Relaxed structures: MgTiCu4In2

In MgTiCu4In2, one Ti atom in 4 was replaced by Sc, V or Hf. All runs used one cell of 32 atoms, in which the atoms and the lattice relaxed.

MgTiCu4In2 (P4/mmm), relaxed in PBEsol:
{"group": "P4/mmm", "cell": {"a": 4.405, "c": 6.194}, "sites": [["Cu", "4i", 0, 0.5, 0.2611], ["In", "1b", 0, 0, 0.5], ["In", "1c", 0.5, 0.5, 0], ["Mg", "1a", 0, 0, 0], ["Ti", "1d", 0.5, 0.5, 0.5]]}

MgTiCu4In2 (P4/mmm), relaxed in r2SCAN+SOC:
{"group": "P4/mmm", "cell": {"a": 4.43, "c": 6.217}, "sites": [["Cu", "4i", 0, 0.5, 0.2615], ["In", "1b", 0, 0, 0.5], ["In", "1c", 0.5, 0.5, 0], ["Mg", "1a", 0, 0, 0], ["Ti", "1d", 0.5, 0.5, 0.5]]}

Sc substituting for Ti in MgTiCu4In2 (P4/mmm), 1 in 4, relaxed in r2SCAN:
{"group": "I4/mmm", "cell": {"a": 8.885, "c": 12.509}, "sites": [["Cu", "16n", 0, 0.2497, 0.3803], ["Cu", "16n", 0, 0.2574, 0.1214], ["In", "4d", 0, 0.5, 0.25], ["In", "4e", 0, 0, 0.2497], ["In", "8h", 0.2492, 0.2492, 0.5], ["Mg", "8f", 0.25, 0.25, 0.25], ["Sc", "2a", 0, 0, 0], ["Ti", "2b", 0, 0, 0.5], ["Ti", "4c", 0, 0.5, 0]]}

Sc substituting for Ti in MgTiCu4In2 (P4/mmm), 1 in 4, relaxed in PBEsol:
{"group": "I4/mmm", "cell": {"a": 8.838, "c": 12.441}, "sites": [["Cu", "16n", 0, 0.2498, 0.3804], ["Cu", "16n", 0, 0.2567, 0.1215], ["In", "4d", 0, 0.5, 0.25], ["In", "4e", 0, 0, 0.2499], ["In", "8h", 0.2493, 0.2493, 0.5], ["Mg", "8f", 0.25, 0.25, 0.25], ["Sc", "2a", 0, 0, 0], ["Ti", "2b", 0, 0, 0.5], ["Ti", "4c", 0, 0.5, 0]]}

Sc substituting for Ti in MgTiCu4In2 (P4/mmm), 1 in 4, relaxed in r2SCAN+SOC:
{"group": "I4/mmm", "cell": {"a": 8.884, "c": 12.503}, "sites": [["Cu", "16n", 0, 0.2497, 0.3803], ["Cu", "16n", 0, 0.2575, 0.1213], ["In", "4d", 0, 0.5, 0.25], ["In", "4e", 0, 0, 0.2496], ["In", "8h", 0.2491, 0.2491, 0.5], ["Mg", "8f", 0.25, 0.25, 0.25], ["Sc", "2a", 0, 0, 0], ["Ti", "2b", 0, 0, 0.5], ["Ti", "4c", 0, 0.5, 0]]}

V substituting for Ti in MgTiCu4In2 (P4/mmm), 1 in 4, relaxed in r2SCAN:
{"group": "I4/mmm", "cell": {"a": 8.803, "c": 12.526}, "sites": [["Cu", "16n", 0, 0.2448, 0.3817], ["Cu", "16n", 0, 0.2508, 0.1195], ["In", "4d", 0, 0.5, 0.25], ["In", "4e", 0, 0, 0.2481], ["In", "8h", 0.2499, 0.2499, 0.5], ["Mg", "8f", 0.25, 0.25, 0.25], ["Ti", "2a", 0, 0, 0], ["Ti", "4c", 0, 0.5, 0], ["V", "2b", 0, 0, 0.5]]}

V substituting for Ti in MgTiCu4In2 (P4/mmm), 1 in 4, relaxed in PBEsol:
{"group": "I4/mmm", "cell": {"a": 8.758, "c": 12.457}, "sites": [["Cu", "16n", 0, 0.2458, 0.3813], ["Cu", "16n", 0, 0.2507, 0.1197], ["In", "4d", 0, 0.5, 0.25], ["In", "4e", 0, 0, 0.2488], ["In", "8h", 0.2498, 0.2498, 0.5], ["Mg", "8f", 0.25, 0.25, 0.25], ["Ti", "2a", 0, 0, 0], ["Ti", "4c", 0, 0.5, 0], ["V", "2b", 0, 0, 0.5]]}

V substituting for Ti in MgTiCu4In2 (P4/mmm), 1 in 4, relaxed in r2SCAN+SOC:
{"group": "I4/mmm", "cell": {"a": 8.809, "c": 12.5}, "sites": [["Cu", "16n", 0, 0.2449, 0.3817], ["Cu", "16n", 0, 0.2508, 0.1194], ["In", "4d", 0, 0.5, 0.25], ["In", "4e", 0, 0, 0.2481], ["In", "8h", 0.2499, 0.2499, 0.5], ["Mg", "8f", 0.25, 0.25, 0.25], ["Ti", "2a", 0, 0, 0], ["Ti", "4c", 0, 0.5, 0], ["V", "2b", 0, 0, 0.5]]}

Hf substituting for Ti in MgTiCu4In2 (P4/mmm), 1 in 4, relaxed in r2SCAN:
{"group": "I4/mmm", "cell": {"a": 8.882, "c": 12.513}, "sites": [["Cu", "16n", 0, 0.2502, 0.3805], ["Cu", "16n", 0, 0.2551, 0.1212], ["Hf", "2a", 0, 0, 0], ["In", "4d", 0, 0.5, 0.25], ["In", "4e", 0, 0, 0.251], ["In", "8h", 0.249, 0.249, 0.5], ["Mg", "8f", 0.25, 0.25, 0.25], ["Ti", "2b", 0, 0, 0.5], ["Ti", "4c", 0, 0.5, 0]]}

Hf substituting for Ti in MgTiCu4In2 (P4/mmm), 1 in 4, relaxed in PBEsol:
{"group": "I4/mmm", "cell": {"a": 8.835, "c": 12.452}, "sites": [["Cu", "16n", 0, 0.2503, 0.1195], ["Cu", "16n", 0, 0.2549, 0.3786], ["Hf", "2b", 0, 0, 0.5], ["In", "4d", 0, 0.5, 0.25], ["In", "4e", 0, 0, 0.2489], ["In", "8h", 0.249, 0.249, 0], ["Mg", "8f", 0.25, 0.25, 0.25], ["Ti", "2a", 0, 0, 0], ["Ti", "4c", 0, 0.5, 0]]}

Hf substituting for Ti in MgTiCu4In2 (P4/mmm), 1 in 4, relaxed in r2SCAN+SOC:
{"group": "I4/mmm", "cell": {"a": 8.888, "c": 12.488}, "sites": [["Cu", "16n", 0, 0.2503, 0.3807], ["Cu", "16n", 0, 0.2551, 0.1211], ["Hf", "2a", 0, 0, 0], ["In", "4d", 0, 0.5, 0.25], ["In", "4e", 0, 0, 0.251], ["In", "8h", 0.249, 0.249, 0.5], ["Mg", "8f", 0.25, 0.25, 0.25], ["Ti", "2b", 0, 0, 0.5], ["Ti", "4c", 0, 0.5, 0]]}
